TaNiSi4 (F222)

TaNiSi4 was modelled from TiNiSi4 (F222; itself made from TiSi2 by substitution) by replacing Ti by Ta.

PBE: plane-wave DFT (VASP), gave the structure
LAK: meta-GGA DFT (VASP), at the PBE geometry

Computing times, on virtual CPUs of a shared server
Method | k-points | One run
PBE (VASP) | 10×10×10 | 2.7 min on 1 CPU
LAK (VASP) | 10×10×10 | 6.2 min on 4 CPUs
One run is the wall time to compute the 6-atom cell from scratch, at fixed geometry with those k-points, plus any analysis of its bands, orbitals and charges, which differs between methods.

A machine-learned potential finds that this structure, once disturbed, distorts and gains at least 46 meV per atom. The density of states is a broadened average over interpolated bands, and can be 20% or more from the value at the Fermi level itself. The properties listed below are for a state with no moment on Ni.

Method | Formation energy (eV/atom) | Volume per atom (Å³) | Density of states at E_F (states/eV per atom)
PBE | −0.073 | 13.93 | 0.66
LAK | n/a | n/a | 0.60

It has no band gap in PBE, and the states at the Fermi level are mainly Ni d, Ta d and Si p. The machine-learned potential SevenNet-l3i5 has no result, as it relaxes the crystal to another structure.

The crystal is orthorhombic (F222). Its primitive cell in POSCAR format:
TaNiSi4
1.0
0 4.044 4.4972
2.2983 0 4.4972
2.2983 4.044 0
Si Ta Ni
4 1 1
Direct
0.8419 0.1581 0.8419
0.1581 0.8419 0.1581
0.0834 0.4166 0.0834
0.4166 0.0834 0.4166
0.75 0.75 0.75
0.5 0.5 0.5